Relaxed structures: PtNiSi2

Films of PtNiSi2 with (100) faces were cut to different thicknesses. Each has the bulk's composition, and bare surfaces. Indices refer to the conventional cell of the ordered crystal (Pmn21). The in-plane lattice was held at the bulk's, and all atoms relaxed.

The (100) surface of PtNiSi2 (Pmn21), 5.3 Å film, relaxed in PBEsol (VASP):
12
Lattice="5.3453 0 0 0 5.7731 0 0 0 16.5004" pbc="T T F"
Si 0.39 0.417 6.63
Si 3.123 2.576 6.562
Pt 1.246 3.969 6.581
Ni 3.976 4.646 6.802
Pt 4.008 1.093 8.25
Ni 1.375 1.737 8.25
Si 5.021 3.313 8.25
Si 2.275 5.28 8.25
Ni 3.976 4.646 9.698
Si 0.39 0.417 9.871
Si 3.123 2.576 9.938
Pt 1.246 3.969 9.919
